Monoclinic Mg6SeTe5 from first principles

This crystal was built from Cd6SeTe5 (Cm; itself made from CdTe by substitution) by replacing Cd by Mg.

Method
VASP relaxed the cell in PBEsol, with PBE PAW potentials (Mg, Se, Te), a 450 eV cutoff, Gaussian smearing of 0.02 eV. That geometry also served for the hybrid HSE06@PBE (GPAW). A copy was also relaxed with the machine-learned potential MACE-MPA-0+D3(BJ).

Computing times, on virtual CPUs of a shared server
Method | k-points | One run
PBEsol (VASP) | 5×5×3 | not given
r2SCAN (GPAW) | 5×5×3 | 23 min on 8 CPUs
HSE06@PBE (GPAW) | 3×3×2 | 6.3 min on 4 CPUs
MACE-MPA-0+D3(BJ) | n/a | under 1 s on 1 CPU
One run is the wall time to compute the 12-atom cell from scratch, at fixed geometry with those k-points, plus any analysis of its bands, orbitals and charges, which differs between methods.

Spin-orbit coupling is left out of the properties listed below, though the crystal holds Te.

Structure
The crystal is monoclinic (Cm). Its primitive cell in extended XYZ format, in Å:
12
Lattice="11.7003 -2.2537 -0.0043 11.7003 2.2537 -0.0043 -0.0027 0 7.301" pbc="T T T"
Se 10.366 0 4.513
Mg 2.573 0 0.036
Mg 12.829 0 3.709
Mg 18.238 0 0.031
Mg 5.2 0 3.698
Mg 10.389 0 7.107
Mg 20.963 0 3.704
Te 2.534 0 4.554
Te 12.935 0 0.918
Te 18.293 0 4.548
Te 5.196 0 0.919
Te 20.874 0 0.892

Properties
Band gap (eV): PBEsol gives 2.13, HSE06@PBE gives 3.02
Formation energy (eV/atom): PBEsol gives −0.880, MACE-MPA-0+D3(BJ) gives −0.880
Volume per atom (Å³): PBEsol gives 32.09, MACE-MPA-0+D3(BJ) gives 31.77
Bulk modulus (GPa): MACE-MPA-0+D3(BJ) gives 42
Harmonic-mean electron mass (m_e): PBEsol gives 0.187

In PBEsol the gap is direct; the valence edge is mainly Te p; the conduction edge is mainly Te s and Mg s.

Stability
At 0 K, MACE-MPA-0+D3(BJ) finds no imaginary vibration in a supercell of 24 atoms.